Relaxed structures: Ti7NiSi8

Biaxial strain was applied to Ti7NiSi8 in the (001) plane. Positive strain is tensile. Indices refer to the conventional cell of the ordered crystal (Pm). The atoms and the rest of the lattice relaxed, so that the only stress is the imposed one.

Ti7NiSi8 (Pm), relaxed in PBE (SIESTA):
{"group": "Pm", "cell": {"a": 6.418, "b": 3.658, "c": 10.022, "beta": 92.01}, "sites": [["Ni", "1b", 0.8394, 0.5, 0.5407], ["Si", "1a", 0.0027, 0, 0.6634], ["Si", "1a", 0.0486, 0, 0.1792], ["Si", "1a", 0.5397, 0, 0.0754], ["Si", "1a", 0.5801, 0, 0.5804], ["Si", "1b", 0.4409, 0.5, 0.9274], ["Si", "1b", 0.4758, 0.5, 0.4361], ["Si", "1b", 0.9438, 0.5, 0.8183], ["Si", "1b", 0.9647, 0.5, 0.3247], ["Ti", "1a", 0.1613, 0, 0.9327], ["Ti", "1a", 0.1945, 0, 0.4372], ["Ti", "1a", 0.6646, 0, 0.827], ["Ti", "1a", 0.6834, 0, 0.3162], ["Ti", "1b", 0.3041, 0.5, 0.683], ["Ti", "1b", 0.3305, 0.5, 0.1939], ["Ti", "1b", 0.8259, 0.5, 0.0644]]}

Ti7NiSi8 (Pm), -0.75% biaxial strain in the (001) plane, relaxed in PBEsol (GPAW):
{"group": "Pm", "cell": {"a": 6.272, "b": 3.602, "c": 10.001, "beta": 92.28}, "sites": [["Ni", "1b", 0.8434, 0.5, 0.5341], ["Si", "1a", 0.0504, 0, 0.1789], ["Si", "1a", 0.5396, 0, 0.0755], ["Si", "1a", 0.5859, 0, 0.5827], ["Si", "1a", 0.9966, 0, 0.6632], ["Si", "1b", 0.4393, 0.5, 0.9275], ["Si", "1b", 0.4768, 0.5, 0.437], ["Si", "1b", 0.9418, 0.5, 0.8198], ["Si", "1b", 0.9665, 0.5, 0.3226], ["Ti", "1a", 0.1591, 0, 0.9335], ["Ti", "1a", 0.193, 0, 0.4384], ["Ti", "1a", 0.6618, 0, 0.8288], ["Ti", "1a", 0.6827, 0, 0.3158], ["Ti", "1b", 0.3028, 0.5, 0.6827], ["Ti", "1b", 0.3336, 0.5, 0.1945], ["Ti", "1b", 0.8269, 0.5, 0.0648]]}

Ti7NiSi8 (Pm), -0.75% biaxial strain in the (001) plane, relaxed in PBE (SIESTA):
{"group": "Pm", "cell": {"a": 6.374, "b": 3.63, "c": 10.089, "beta": 92.17}, "sites": [["Ni", "1b", 0.8429, 0.5, 0.5352], ["Si", "1a", 0.0502, 0, 0.1793], ["Si", "1a", 0.5399, 0, 0.0752], ["Si", "1a", 0.5843, 0, 0.5817], ["Si", "1a", 0.998, 0, 0.6634], ["Si", "1b", 0.4396, 0.5, 0.9278], ["Si", "1b", 0.4765, 0.5, 0.4372], ["Si", "1b", 0.9426, 0.5, 0.8192], ["Si", "1b", 0.9655, 0.5, 0.3227], ["Ti", "1a", 0.1598, 0, 0.934], ["Ti", "1a", 0.1926, 0, 0.4383], ["Ti", "1a", 0.6626, 0, 0.8279], ["Ti", "1a", 0.6825, 0, 0.3154], ["Ti", "1b", 0.3031, 0.5, 0.6833], ["Ti", "1b", 0.3331, 0.5, 0.1949], ["Ti", "1b", 0.827, 0.5, 0.0643]]}

Ti7NiSi8 (Pm), -1.5% biaxial strain in the (001) plane, relaxed in PBEsol (GPAW):
{"group": "Pm", "cell": {"a": 6.225, "b": 3.575, "c": 10.064, "beta": 92.34}, "sites": [["Ni", "1b", 0.8452, 0.5, 0.5308], ["Si", "1a", 0.0516, 0, 0.1791], ["Si", "1a", 0.54, 0, 0.0751], ["Si", "1a", 0.5882, 0, 0.5834], ["Si", "1a", 0.9942, 0, 0.6636], ["Si", "1b", 0.4387, 0.5, 0.9279], ["Si", "1b", 0.4768, 0.5, 0.4377], ["Si", "1b", 0.9411, 0.5, 0.8204], ["Si", "1b", 0.9666, 0.5, 0.3213], ["Ti", "1a", 0.1579, 0, 0.9347], ["Ti", "1a", 0.1908, 0, 0.4393], ["Ti", "1a", 0.6602, 0, 0.829], ["Ti", "1a", 0.6814, 0, 0.315], ["Ti", "1b", 0.303, 0.5, 0.683], ["Ti", "1b", 0.3358, 0.5, 0.1953], ["Ti", "1b", 0.8283, 0.5, 0.0646]]}

Ti7NiSi8 (Pm), -1.5% biaxial strain in the (001) plane, relaxed in PBE (SIESTA):
{"group": "Pm", "cell": {"a": 6.326, "b": 3.603, "c": 10.156, "beta": 92.28}, "sites": [["Ni", "1b", 0.8453, 0.5, 0.5312], ["Si", "1a", 0.0516, 0, 0.1794], ["Si", "1a", 0.5401, 0, 0.0748], ["Si", "1a", 0.5872, 0, 0.5827], ["Si", "1a", 0.9945, 0, 0.6636], ["Si", "1b", 0.4387, 0.5, 0.9281], ["Si", "1b", 0.4771, 0.5, 0.4381], ["Si", "1b", 0.9417, 0.5, 0.8199], ["Si", "1b", 0.966, 0.5, 0.3212], ["Ti", "1a", 0.1584, 0, 0.9353], ["Ti", "1a", 0.1908, 0, 0.4392], ["Ti", "1a", 0.6609, 0, 0.8284], ["Ti", "1a", 0.6815, 0, 0.3145], ["Ti", "1b", 0.3025, 0.5, 0.6835], ["Ti", "1b", 0.3354, 0.5, 0.1958], ["Ti", "1b", 0.8284, 0.5, 0.0642]]}

Ti7NiSi8 (Pm), -2.25% biaxial strain in the (001) plane, relaxed in PBEsol (GPAW):
{"group": "Pm", "cell": {"a": 6.178, "b": 3.548, "c": 10.127, "beta": 92.37}, "sites": [["Ni", "1b", 0.8468, 0.5, 0.528], ["Si", "1a", 0.0528, 0, 0.1792], ["Si", "1a", 0.5404, 0, 0.0747], ["Si", "1a", 0.59, 0, 0.584], ["Si", "1a", 0.9924, 0, 0.664], ["Si", "1b", 0.4381, 0.5, 0.9283], ["Si", "1b", 0.4768, 0.5, 0.4383], ["Si", "1b", 0.9406, 0.5, 0.8207], ["Si", "1b", 0.9666, 0.5, 0.3202], ["Ti", "1a", 0.1569, 0, 0.936], ["Ti", "1a", 0.1888, 0, 0.4399], ["Ti", "1a", 0.6586, 0, 0.829], ["Ti", "1a", 0.6802, 0, 0.3142], ["Ti", "1b", 0.3034, 0.5, 0.6832], ["Ti", "1b", 0.3379, 0.5, 0.196], ["Ti", "1b", 0.8297, 0.5, 0.0643]]}

Ti7NiSi8 (Pm), -2.25% biaxial strain in the (001) plane, relaxed in PBE (SIESTA):
{"group": "Pm", "cell": {"a": 6.278, "b": 3.575, "c": 10.221, "beta": 92.34}, "sites": [["Ni", "1b", 0.8469, 0.5, 0.5279], ["Si", "1a", 0.0528, 0, 0.1795], ["Si", "1a", 0.5404, 0, 0.0744], ["Si", "1a", 0.5894, 0, 0.5835], ["Si", "1a", 0.9921, 0, 0.6638], ["Si", "1b", 0.4381, 0.5, 0.9284], ["Si", "1b", 0.4772, 0.5, 0.4389], ["Si", "1b", 0.9412, 0.5, 0.8203], ["Si", "1b", 0.9661, 0.5, 0.32], ["Ti", "1a", 0.1574, 0, 0.9367], ["Ti", "1a", 0.1889, 0, 0.44], ["Ti", "1a", 0.6593, 0, 0.8286], ["Ti", "1a", 0.6803, 0, 0.3137], ["Ti", "1b", 0.3027, 0.5, 0.6838], ["Ti", "1b", 0.3375, 0.5, 0.1965], ["Ti", "1b", 0.8297, 0.5, 0.064]]}

Ti7NiSi8 (Pm), -2.25% biaxial strain in the (001) plane, other dimensions held, relaxed in PBEsol (GPAW):
{"group": "Pm", "cell": {"a": 6.178, "b": 3.548, "c": 9.936, "beta": 92.16}, "sites": [["Ni", "1b", 0.8443, 0.5, 0.5339], ["Si", "1a", 0.0512, 0, 0.1788], ["Si", "1a", 0.5398, 0, 0.0752], ["Si", "1a", 0.5867, 0, 0.5829], ["Si", "1a", 0.9972, 0, 0.6638], ["Si", "1b", 0.4385, 0.5, 0.9278], ["Si", "1b", 0.4762, 0.5, 0.4371], ["Si", "1b", 0.9411, 0.5, 0.8196], ["Si", "1b", 0.9661, 0.5, 0.3222], ["Ti", "1a", 0.158, 0, 0.9338], ["Ti", "1a", 0.1915, 0, 0.4389], ["Ti", "1a", 0.6604, 0, 0.8285], ["Ti", "1a", 0.6815, 0, 0.3152], ["Ti", "1b", 0.3046, 0.5, 0.6828], ["Ti", "1b", 0.335, 0.5, 0.195], ["Ti", "1b", 0.8278, 0.5, 0.0645]]}

Ti7NiSi8 (Pm), -2.25% biaxial strain in the (001) plane, other dimensions held, relaxed in PBE (SIESTA):
{"group": "Pm", "cell": {"a": 6.278, "b": 3.575, "c": 10.015, "beta": 91.83}, "sites": [["Ni", "1b", 0.8421, 0.5, 0.5364], ["Si", "1a", 0.0507, 0, 0.1791], ["Si", "1a", 0.5401, 0, 0.0747], ["Si", "1a", 0.5848, 0, 0.5814], ["Si", "1a", 0.9995, 0, 0.6641], ["Si", "1b", 0.4394, 0.5, 0.928], ["Si", "1b", 0.4754, 0.5, 0.4371], ["Si", "1b", 0.9425, 0.5, 0.8192], ["Si", "1b", 0.9645, 0.5, 0.3229], ["Ti", "1a", 0.1591, 0, 0.934], ["Ti", "1a", 0.1909, 0, 0.4385], ["Ti", "1a", 0.6619, 0, 0.8271], ["Ti", "1a", 0.6808, 0, 0.3143], ["Ti", "1b", 0.3062, 0.5, 0.6836], ["Ti", "1b", 0.3341, 0.5, 0.1954], ["Ti", "1b", 0.828, 0.5, 0.0642]]}
